Ag2Nb3Se6Te (Amm2)

The starting structure is a calculated one, made by putting other elements into a structure from the Materials Project or the Crystallography Open Database and relaxing it with the learned potential PET-OMat.

Structure relaxed by r2SCAN in our DFT code. Also run on that structure: the hybrid HSE06 (our DFT code). Relaxed separately: PBEsol (our DFT code) and the machine-learned potential MACE-MPA-0.

Computing times, on virtual CPUs of a shared AMD EPYC server
Method | k-points | One run
r2SCAN (our DFT code) | 4×6×6 | 2.3 min on 1 CPU
r2SCAN (VASP) | 4×6×6 | not given
PBEsol (our DFT code) | 4×6×6 | 2 min on 1 CPU
HSE06 (our DFT code) | 4×6×6 | 1.8 min on 8 CPUs
MACE-MPA-0 | n/a | under 1 s on 1 CPU
One run is the wall time to compute the 12-atom cell from scratch, at fixed geometry with those k-points, plus any analysis of its bands, orbitals and charges, which differs between methods.

HSE06 tends to make a metal's bands too wide and its moments too large, so a GGA is often nearer to measurement. The density of states is a broadened average over interpolated bands, and can be 20% or more from the value at the Fermi level itself.

Property | r2SCAN | HSE06 | PBEsol | MACE-MPA-0
Formation energy (eV/atom) | −0.748 | n/a | −0.670 | −0.647
Volume per atom (Å³) | 22.44 | n/a | 21.39 | 23.11
Density of states within 0.4 eV of E_F (states/eV per atom) | 0.40 | 0.33 | 0.39 | n/a
Highest phonon at Γ (cm⁻¹) | n/a | n/a | 339 | 298

It has no band gap in r2SCAN, and the states at the Fermi level are mainly Nb d. It has none in HSE06 either.

At 0 K, PBEsol finds a vibration that is very soft or unstable.

The crystal is orthorhombic (Amm2). Its primitive cell in fractional coordinates:
a, b, c = 8.643, 5.993, 5.993 Å; α, β, γ = 119.84°, 90°, 90°
Se 0.3181 0.6022 0.6022
Se 0.6819 0.6022 0.6022
Se 0.3039 0.9327 0.2664
Se 0.6961 0.2664 0.9327
Se 0.6961 0.9327 0.2664
Se 0.3039 0.2664 0.9327
Nb 0.5 0.9427 0.9427
Nb 0.5 0.2583 0.6
Nb 0.5 0.6 0.2583
Ag 0 0.8358 0.1633
Ag 0 0.1633 0.8358
Te 0 0.6095 0.6095